Relaxed structures: Ti2ZrSSe5

The amount of Bi in Ti2ZrSSe5 was varied, by putting it in place of one Se atom (site 3 of 5) in cells of 36 and 9 atoms. In each cell the atoms and the lattice relaxed.

Bi substituting for Se (site 3 of 5) in Ti2ZrSSe5 (P3m1), 5% Bi, relaxed in PBE+D3(BJ):
{"group": "P3m1", "cell": {"a": 7.117, "c": 17.698}, "sites": [["Bi", "1a", 0, 0, 0.5587], ["S", "1a", 0, 0, 0.9114], ["S", "3d", 0.0002, 0.5001, 0.9114], ["Se", "1a", 0, 0, 0.2474], ["Se", "1c", "2/3", "1/3", 0.091], ["Se", "1c", "2/3", "1/3", 0.4196], ["Se", "1c", "2/3", "1/3", 0.7596], ["Se", "3d", 0.0009, 0.5004, 0.5818], ["Se", "3d", 0.0019, 0.501, 0.2476], ["Se", "3d", 0.1654, 0.3308, 0.4196], ["Se", "3d", 0.1656, 0.3311, 0.7535], ["Se", "3d", 0.1667, 0.3334, 0.0909], ["Ti", "1b", "1/3", "2/3", 0.3343], ["Ti", "1b", "1/3", "2/3", 0.6686], ["Ti", "3d", 0.335, 0.1675, 0.3323], ["Ti", "3d", 0.3468, 0.1734, 0.6729], ["Zr", "1b", "1/3", "2/3", 0.9949], ["Zr", "3d", 0.3332, 0.1666, 0.9949]]}

Bi substituting for Se (site 3 of 5) in Ti2ZrSSe5 (P3m1), 20% Bi, relaxed in PBE+D3(BJ):
9
Lattice="1.7712 -3.0679 0 1.7712 3.0679 0 0 0 18.406" pbc="T T T"
Se 1.771 -1.023 1.663
Se 1.771 1.023 4.439
Ti 0 0 5.962
Se 1.771 -1.023 7.502
Bi 1.771 1.023 10.443
Ti 0 0 12.673
Se 1.771 -1.023 14.108
S 1.771 1.023 16.876
Zr 0 0 18.365
